NaSrMn2F7 (Imma)

The starting structure is that of NaCaMg2F7 (Imma), with Mg replaced by Mn, and Ca replaced by Sr.

Method
VASP relaxed the atoms and the lattice in PBE+U, with PBE PAW potentials (F, Na_pv, Mn_pv, Sr_sv), a 520 eV cutoff, Gaussian smearing of 0.05 eV, U = 3.9 eV on Mn d and 4×4×4 k-points along the computed cell's own vectors. r2SCAN was run once at that geometry, with no U, from the same starting spins. The spins are collinear and spin–orbit coupling is left out, so no moment has an orbital part. An atom's moment is the part within a sphere round it, so the atoms' moments needn't add up to the cell's. In a test, such moments on V to Ni lay typically 0.2 to 0.4 μB from measured ordered moments. In a test, a search of spin orders like the one below ended with antiparallel spins for three in four known antiferromagnets, and with parallel ones for seven in eight ferromagnets.

Computing times, on virtual CPUs of a shared server
Method | k-points | Work | Runs | Total CPU time
PBE+U (VASP) | 4×4×4 | 1 cell of 22 atoms, relaxed | 6 | 5.3 h
r2SCAN (VASP) | 4×4×4 | 1 cell of 22 atoms, fixed geometry | 1 | 3 h
A total includes any relaxation, mostly from another method's geometry, and further runs for band edges, spin states, other properties or references, whose cells and meshes can differ.

The PBE+U formation energy is against the pure elements, each relaxed by the same method but with no U on Mn. It includes the fitted corrections of Wang et al. (2021) that the Materials Project uses: −0.462 eV for each F and −1.668 eV for each Mn. In a test on known compounds, such values lay typically 0.05 eV per atom from measured enthalpies, and over 0.18 in one case of ten. It doesn't show whether the crystal is stable against other compounds.

Results
Property | Method and value
Net spin moment of the 22-atom cell | PBE+U gives 0.00 μB, r2SCAN gives 0.00 μB
Formation energy | PBE+U gives −3.315 eV/atom
Volume | PBE+U gives 14.94 Å³ per atom

In PBE+U the state given has antiparallel spins that cancel, and a gap at the computed k-points. Its spins started with sizes of 5 μB on Mn. The crystal was first relaxed from a start with parallel spins, and two other patterns of signs were then tried at that geometry. The lower lay 9 meV per atom of Mn below the first state, so it was relaxed in its turn and is the one given. The first had parallel spins, with a net moment of 20.00 μB for this cell. So small a difference leaves the true order open. The relaxation kept the symmetry of the atoms and their starting spins. Any distortions of under 0.02 Å were then averaged out.

Structure
The crystal is orthorhombic (Imma). Its 22-atom cell in extended XYZ format, in Å:
22
Lattice="-3.8239 3.9409 5.4513 3.8239 -3.9409 5.4513 3.8239 3.9409 -5.4513" pbc="T T T"
F 0 5.911 0.809
F 3.824 1.97 1.737
F 2.187 3.574 4.106
F 1.637 4.308 -1.345
F -2.187 3.574 4.106
F 2.187 0.367 4.106
F 3.824 -1.97 4.643
F 0 1.97 3.714
F 1.637 0.367 1.345
F 2.187 -0.367 6.797
F 6.011 0.367 1.345
F 1.637 3.574 1.345
F 0 1.97 6.856
F 3.824 1.97 -1.405
Na 1.912 -1.97 2.726
Na 1.912 1.97 -2.726
Mn -1.912 1.97 2.726
Mn 1.912 1.97 2.726
Mn 0 3.941 0
Mn 0 0 0
Sr 3.824 0 0
Sr 0 0 5.451

Spin moments in μB, in the same order of atoms:
PBE+U: 0.00 0.00 −0.04 0.04 0.00 0.00 0.00 0.00 −0.04 0.04 0.00 0.00 0.00 0.00 0.00 0.00 4.67 −4.67 4.67 −4.67 0.00 0.00
r2SCAN: 0.00 0.00 −0.05 0.05 0.00 0.00 0.00 0.00 −0.05 0.05 0.00 0.00 0.00 0.00 0.00 0.00 4.61 −4.61 4.62 −4.62 0.00 0.00